Magnetic moments of NaCo4BiO7 (Cmc21)

The starting structure is that of KZn4SbO7 (P63mc), with Zn replaced by Co, K replaced by Na, and Sb replaced by Bi.

Method
VASP relaxed the atoms and the lattice in PBE+U, with PBE PAW potentials (O, Na_pv, Co, Bi), a 520 eV cutoff, Gaussian smearing of 0.05 eV, U = 3.32 eV on Co d and 4×4×2 k-points along the computed cell's own vectors. r2SCAN was run once at that geometry, with no U, from the same starting spins. The spins are collinear and spin–orbit coupling is left out, so no moment has an orbital part. An atom's moment is the part within a sphere round it, so the atoms' moments needn't add up to the cell's. In a test, such moments on V to Ni lay typically 0.2 to 0.4 μB from measured ordered moments. In a test, a search of spin orders like the one below ended with antiparallel spins for three in four known antiferromagnets, and with parallel ones for seven in eight ferromagnets.

Computing times, on virtual CPUs of a shared Intel Xeon server
Method | k-points | Work | Runs | Total CPU time
PBE+U (VASP) | 4×4×2 | 1 cell of 26 atoms, relaxed | 43 | 28 h
r2SCAN (VASP) | 4×4×2 | 1 cell of 26 atoms, fixed geometry | 1 | 96 min
A total includes any relaxation, mostly from another method's geometry, and further runs for band edges, spin states, other properties or references, whose cells and meshes can differ.

In a metal, r2SCAN tends to overstate moments. The PBE+U formation energy is against the pure elements, each relaxed by the same method but with no U on Co. It includes the fitted corrections of Wang et al. (2021) that the Materials Project uses: −0.687 eV for each O and −1.638 eV for each Co. In a test on known compounds, such values lay typically 0.05 eV per atom from measured enthalpies, and over 0.18 in one case of ten. It doesn't show whether the crystal is stable against other compounds.

Results
Net spin moment of the 26-atom cell: PBE+U gives 0.24 μB, r2SCAN gives 0.08 μB
Formation energy: PBE+U gives −1.415 eV/atom
Volume: PBE+U gives 13.69 Å³ per atom

In PBE+U the state given has antiparallel spins that don't cancel, and no gap or one of under 0.1 eV. Its spins started with sizes of 4 μB on Co. The crystal was first relaxed from a start with parallel spins, and two other patterns of signs were then tried at that geometry. The lower lay 58 meV per atom of Co below the first state, so it was relaxed in its turn and is the one given. The first had parallel spins, with a net moment of 23.75 μB for this cell. An order that wasn't tried may lie lower. The relaxation kept the symmetry of the atoms and their starting spins. Any distortions of under 0.02 Å were then averaged out. The crystal started in the space group P63mc and ended in Cmc21. That change may belong to this one state at 0 K, and need not be seen in a sample.

Structure
The crystal is orthorhombic, Cmc21 (No. 36), with a = 6.357 Å, b = 10.858 Å, c = 10.316 Å. These and the sites are of the conventional cell, and the computed one has 26 atoms.

Element | Site | Position | Spin moment in PBE+U (μB) | Spin moment in r2SCAN (μB)
O | 4a | 0, 0.0057, 0.9360 | 0.03 | 0.03
O | 8b | 0.2555, 0.0677, 0.1801 | 0.00 | 0.00
O | 4a | 0, 0.1733, 0.6871 | 0.12 | 0.20
O | 8b | 0.2689, 0.2310, 0.4509 | 0.00 | 0.00
O | 4a | 0, 0.4845, 0.4266 | −0.11 | −0.20
Na | 4a | 0, 0.3767, 0.1303 | 0.00 | 0.00
Co | 4a | 0, 0.0049, 0.7447 | 2.65 | 2.63
Co | 4a | 0, 0.1646, 0.4981 | 2.63 | 2.60
Co | 8b | 0.2483, 0.4026, 0.4943 | −2.61 | −2.59
Bi | 4a | 0, 0.6559, 0.3065 | 0.00 | −0.01